Magnetic moments of Cu2Cr3NbO8 (P63mc)

The starting structure is that of Li2Fe3SbO8 (P63mc), with Fe replaced by Cr, Li replaced by Cu, and Sb replaced by Nb.

Method
VASP relaxed the atoms and the lattice in PBE+U, with PBE PAW potentials (O, Cr_pv, Cu, Nb_pv), a 520 eV cutoff, Gaussian smearing of 0.05 eV, U = 3.7 eV on Cr d and 4×4×2 k-points along the computed cell's own vectors. r2SCAN was run once at that geometry, with no U, from the same starting spins. Its potential for Cr has the 3p shell in the core. The spins are collinear and spin–orbit coupling is left out, so no moment has an orbital part. An atom's moment is the part within a sphere round it, so the atoms' moments needn't add up to the cell's. In a test, such moments on V to Ni lay typically 0.2 to 0.4 μB from measured ordered moments. In a test, a search of spin orders like the one below ended with antiparallel spins for three in four known antiferromagnets, and with parallel ones for seven in eight ferromagnets.

Computing times, on virtual CPUs of a shared Intel Xeon server
Method | k-points | Work | Runs | Total CPU time
PBE+U (VASP) | 4×4×2 | 1 cell of 28 atoms, relaxed | 4 | 3 h
r2SCAN (VASP) | 4×4×2 | 1 cell of 28 atoms, fixed geometry | 1 | 66 min
A total includes any relaxation, mostly from another method's geometry, and further runs for band edges, spin states, other properties or references, whose cells and meshes can differ.

The PBE+U formation energy is against the pure elements, each relaxed by the same method but with no U on Cr. It includes the fitted corrections of Wang et al. (2021) that the Materials Project uses: −0.687 eV for each O and −1.999 eV for each Cr. In a test on known compounds, such values lay typically 0.05 eV per atom from measured enthalpies, and over 0.18 in one case of ten. It doesn't show whether the crystal is stable against other compounds.

Structure
The crystal is hexagonal, P63mc (No. 186), with a = 6.048 Å, c = 9.813 Å. These and the sites are of the conventional cell, and the computed one has 28 atoms.

Element | Site | Position | Spin moment in PBE+U (μB) | Spin moment in r2SCAN (μB)
O | 6c | 0.3405, 0.1703, 0.0974 | −0.02 | −0.01
O | 6c | 0.0414, 0.5207, 0.3401 | −0.05 | −0.03
O | 2b | 1/3, 2/3, 0.1121 | −0.03 | 0.01
O | 2a | 0, 0, 0.3004 | −0.02 | 0.01
Cr | 6c | 0.1708, 0.3415, 0.2147 | 2.99 | 2.92
Cu | 2b | 2/3, 1/3, 0.4011 | −0.07 | −0.06
Cu | 2a | 0, 0, 0.4902 | 0.01 | 0.03
Nb | 2b | 1/3, 2/3, 0.4932 | 0.10 | 0.14

Results
Property | Method and value
Net spin moment of the 28-atom cell | PBE+U gives 18.00 μB, r2SCAN gives 18.00 μB
Formation energy | PBE+U gives −2.093 eV/atom
Volume | PBE+U gives 11.10 Å³ per atom

In PBE+U the state given has parallel spins, and a gap at the computed k-points. Its spins started with sizes of 4 μB on Cr, 1 μB on Cu and 0.6 μB on Nb. The crystal was first relaxed from a start with parallel spins, and two other patterns of signs were then tried at that geometry. The first state is the one given. The nearest other had antiparallel spins that cancel, and lay within 1 meV per atom of Cr of it, above or below. So small a difference leaves the true order open. The relaxation kept the symmetry of the atoms and their starting spins. Any distortions of under 0.02 Å were then averaged out.